Crystal record: KGdSn2O6 (P4/mmm)

This crystal was derived from KYTi2O6 (P4/mmm; itself made from SrTiO3 by substitution) by replacing Ti by Sn, then replacing Y by Lu, then replacing Lu by Gd.

Method
PBEsol: plane-wave DFT (VASP), gave the structure
MACE-MPA-0: machine-learned potential, relaxed for itself

Computing times, on virtual CPUs of a shared server
Method | k-points | One run
PBEsol (VASP) | 8×8×4 | 8.5 min on 12 CPUs
MACE-MPA-0 | n/a | under 1 s on 1 CPU
One run is the wall time to compute the 10-atom cell from scratch, at fixed geometry with those k-points, plus any analysis of its bands, orbitals and charges, which differs between methods.

A machine-learned potential finds that this structure, once disturbed, distorts and gains at least 69 meV per atom. PBEsol: The 4f electrons are frozen in the core as in Lu3+, so there are no 4f levels or moments; without U the 4f levels lie too near the Fermi level. The spins were started parallel, and another order may lie lower.

Structure
The crystal is tetragonal (P4/mmm). Its primitive cell in extended XYZ format, in Å:
10
Lattice="4.0192 0 0 0 4.0192 0 0 0 8.121" pbc="T T T"
O 0 2.01 1.699
O 2.01 0 1.699
O 2.01 2.01 0
O 0 2.01 6.422
O 2.01 0 6.422
O 2.01 2.01 4.06
K 0 0 4.06
Sn 2.01 2.01 2.042
Sn 2.01 2.01 6.079
Gd 0 0 0

Properties
Band gap (eV): PBEsol gives 1.41
Formation energy (eV/atom): PBEsol gives −2.157, MACE-MPA-0 gives −2.189
Spin moment per atom (μB): PBEsol gives 0.70
Volume per atom (Å³): PBEsol gives 13.12, MACE-MPA-0 gives 13.53
Bulk modulus (GPa): MACE-MPA-0 gives 152

In PBEsol the valence edge is mainly O p; the conduction edge is mainly Sn s and O s.

Stability
At 0 K, MACE-MPA-0 finds it unstable, with imaginary vibration at the zone centre (down to 98i cm⁻¹).